Crystal record: TiTaCo6 (Fm-3m)

This crystal was modelled from TiNbCo6 (Fm-3m; itself made from TiCo3 by substitution) by replacing Nb by Ta.

r2SCAN: meta-GGA DFT (VASP), gave the structure
HSE06: hybrid DFT (VASP), at the r2SCAN geometry
PBEsol: plane-wave DFT (VASP), relaxed for itself
PET-OMat-S: machine-learned potential, relaxed for itself

Computing times, on virtual CPUs of a shared Intel Xeon server
Method | k-points | One run
r2SCAN (VASP) | 9×9×9 | 2.4 min on 2 CPUs
PBEsol (VASP) | 9×9×9 | 76 s on 1 CPU
HSE06 (VASP) | 8×8×8 | 16 min on 16 CPUs
PET-OMat-S | n/a | under 1 s on 1 CPU
One run is the wall time to compute the 8-atom cell from scratch, at fixed geometry with those k-points, plus any analysis of its bands, orbitals and charges, which differs between methods. HSE06 (VASP) takes its exact exchange from every second k-point along each axis.

The properties listed below are for a state with no moment on Co. HSE06 tends to make a metal's bands too wide and its moments too large, so a GGA is often nearer to measurement. The density of states is a broadened average over interpolated bands, and can be 20% or more from the value at the Fermi level itself.

The crystal is cubic (Fm-3m). Its primitive cell in extended XYZ format, in Å:
8
Lattice="0 3.5743 3.5743 3.5743 0 3.5743 3.5743 3.5743 0" pbc="T T T"
Ti 3.574 3.574 3.574
Co 1.787 1.787 0
Co 1.787 0 1.787
Co 0 1.787 1.787
Co 1.787 1.787 3.574
Co 1.787 3.574 1.787
Co 3.574 1.787 1.787
Ta 0 0 0

At 0 K, PET-OMat-S finds no imaginary vibration in a supercell of 64 atoms.

Formation energy (eV/atom): r2SCAN gives −0.083, PBEsol gives −0.283, PET-OMat-S gives −0.252
Volume per atom (Å³): r2SCAN gives 11.42, PBEsol gives 11.26, PET-OMat-S gives 11.75
Bulk modulus (GPa): r2SCAN gives 252, PBEsol gives 257, PET-OMat-S gives 210
Density of states at E_F (states/eV per atom): r2SCAN gives 0.81, HSE06 gives 0.21, PBEsol gives 1.17
Shear modulus (GPa): r2SCAN gives 140, PBEsol gives 137, PET-OMat-S gives 105
Debye temperature from elasticity (K): r2SCAN gives 536, PBEsol gives 528, PET-OMat-S gives 467

It has no band gap in r2SCAN, and the states at the Fermi level are mainly Co d. It has none in HSE06 either.